Orthorhombic Mg3Pd2Au4Zn3 from first principles

Mg3Pd2Au4Zn3 was modelled from MgPd2Zn (I4/mmm) by replacing 66.7% of the Pd by Au in an ordered pattern.

Method
Our DFT code relaxed the cell in PBEsol, with our DFT code's soft PAW datasets, plane waves to 420 eV, Gaussian smearing of 0.1 eV. A copy was also relaxed with the hybrid HSE06 (our DFT code) and the machine-learned potential SevenNet-0.

Computing times, on virtual CPUs of a shared AMD EPYC server
Method | k-points | One run
PBEsol (our DFT code) | 8×8×8 | 2.9 min on 1 CPU
OFR2 (VASP) | 8×8×8 | not given
r2SCAN (our DFT code) | 8×8×8 | 80 s on 2 CPUs
HSE06 (our DFT code) | 8×8×8 | 83 s on 16 CPUs
SevenNet-0 | n/a | under 1 s on 1 CPU
One run is the wall time to compute the 12-atom cell from scratch, at fixed geometry with those k-points, plus any analysis of its bands, orbitals and charges, which differs between methods.

HSE06 tends to make a metal's bands too wide and its moments too large, so a GGA is often nearer to measurement. The density of states is a broadened average over interpolated bands, and can be 20% or more from the value at the Fermi level itself.

Structure
{"space_group": "Imm2 (No. 44)", "abc_angstrom": [4.452, 13.396, 6.274], "angles": [90, 90, 90], "sites": [["Mg", "4d", 0, 0.1686, 0.9986], ["Mg", "2b", 0, 0.5, 0.0027], ["Zn", "4d", 0, 0.1695, 0.5031], ["Zn", "2b", 0, 0.5, 0.4941], ["Au", "2a", 0, 0, 0.7497], ["Au", "4d", 0, 0.3322, 0.7504], ["Pd", "4d", 0, 0.3354, 0.25], ["Au", "2a", 0, 0, 0.2493]]}

Stability
At 0 K, PBEsol finds no imaginary vibration at the zone centre.

Properties
Property | PBEsol | HSE06 | SevenNet-0
Formation energy (eV/atom) | −0.494 | −0.557 | −0.510
Volume per atom (Å³) | 15.59 | 16.09 | 16.40
Bulk modulus (GPa) | 121 | n/a | 101
Density of states within 0.4 eV of E_F (states/eV per atom) | 0.29 | 0.25 | n/a
Shear modulus (GPa) | 25 | n/a | 11
Debye temperature from elasticity (K) | 199 | n/a | 132

It has no band gap in PBEsol. It has none in HSE06 either.